Computed properties of SrPdInGa3 (Cmcm)

SrPdInGa3 was built from SrPdIn4 (Cmcm) by replacing 75% of the In by Ga in an ordered pattern.

How was it computed?
We optimised the atoms and lattice with plane-wave r2SCAN, keeping the symmetry. For comparison we relaxed it with PBEsol and the machine-learned potential PET-OMat-S.

Computing times, on virtual CPUs of a shared AMD EPYC server
Method | k-points | One run
r2SCAN | 7×5×7 | 1.7 min on 1 CPU
PBEsol | 7×5×7 | 75 s on 1 CPU
PET-OMat-S | n/a | under 1 s on 1 CPU
One run is the wall time to compute the 12-atom cell from scratch, at fixed geometry with those k-points, plus any analysis of its bands, orbitals and charges, which differs between methods.

A machine-learned potential finds that this structure, once disturbed, distorts and gains at least 5 meV per atom. The density of states is a broadened average over interpolated bands, and can be 20% or more from the value at the Fermi level itself.

What does the calculation predict?
Property | Method and value
Formation energy (eV/atom) | r2SCAN gives −0.499, PBEsol gives −0.496, PET-OMat-S gives −0.466
Volume per atom (Å³) | r2SCAN gives 20.93, PBEsol gives 20.37, PET-OMat-S gives 21.70
Bulk modulus (GPa) | r2SCAN gives 60, PBEsol gives 62, PET-OMat-S gives 50
Density of states within 0.4 eV of E_F (states/eV per atom) | r2SCAN gives 0.34, PBEsol gives 0.36
Shear modulus (GPa) | r2SCAN gives 32, PBEsol gives 33, PET-OMat-S gives 24
Debye temperature from elasticity (K) | r2SCAN gives 261, PBEsol gives 262, PET-OMat-S gives 229

It has no band gap in r2SCAN.

What is known of its stability?
At 0 K, PBEsol finds no imaginary vibration at the zone centre, though PET-OMat-S finds it unstable, with imaginary vibration in a supercell of 48 atoms (down to 40i cm⁻¹).

Where are the atoms?
data_SrPdInGa3
_symmetry_space_group_name_H-M 'Cmcm'
_symmetry_Int_Tables_number 63
_cell_length_a 4.363
_cell_length_b 16.69
_cell_length_c 6.898
_cell_angle_alpha 90
_cell_angle_beta 90
_cell_angle_gamma 90
loop_
_atom_site_label
_atom_site_fract_x
_atom_site_fract_y
_atom_site_fract_z
Sr1 0 0.6239 0.25
Pd1 0 0.2736 0.25
Ga1 0 0 0
In1 0 0.4321 0.25
Ga2 0 0.1875 0.5575